Ge2STe3 (P-3m1)

Ge2STe3 was built from Hf2SeTe3 (P-3m1) by replacing Se by S, then replacing Hf by Ge.

How was it computed?
rev-vdW-DF2: plane-wave DFT (VASP), gave the structure
r2SCAN+rVV10: meta-GGA DFT (VASP), relaxed for itself

Computing times, on virtual CPUs of a shared Intel Xeon server
Method | k-points | One run
rev-vdW-DF2 (VASP) | 5×5×5 | 2.8 min on 8 CPUs
r2SCAN+rVV10 (VASP) | 5×5×5 | 3.1 min on 12 CPUs
HSE06 (VASP) | 3×3×3 | 11 min on 16 CPUs
sX-LDA (VASP) | 3×3×3 | 16 min on 16 CPUs
One run is the wall time to compute the 12-atom cell from scratch, at fixed geometry with those k-points, plus any analysis of its bands, orbitals and charges, which differs between methods.

The cell's proportions changed by 29% as it relaxed. A machine-learned potential finds that this structure, once disturbed, distorts and gains at least 19 meV per atom. The formation energy's elemental references include the S8 molecule. The density of states is a broadened average over interpolated bands, and can be 20% or more from the value at the Fermi level itself.

Where are the atoms?
The crystal is trigonal (P-3m1). Its primitive cell in extended XYZ format, in Å:
12
Lattice="8.0247 0 0 -4.0124 6.9496 0 0 0 5.4792" pbc="T T T"
S 4.012 2.317 4.288
S 0 4.633 1.192
Te 2.053 1.185 1.726
Te 1.959 5.764 3.753
Te 5.972 1.185 1.726
Te -1.959 5.764 3.753
Te 4.012 4.579 1.726
Te 0 2.37 3.753
Ge 0 0 0
Ge 2.006 3.475 0
Ge 4.012 0 0
Ge -2.006 3.475 0

What does the calculation predict?
Method | Formation energy (eV/atom) | Volume per atom (Å³) | Density of states within 0.4 eV of E_F (states/eV per atom)
rev-vdW-DF2 | −0.023 | 25.46 | 0.54
r2SCAN+rVV10 | 0.021 | 25.03 | 0.46

It has no band gap in rev-vdW-DF2, and the states at the Fermi level are mainly Te p and S p.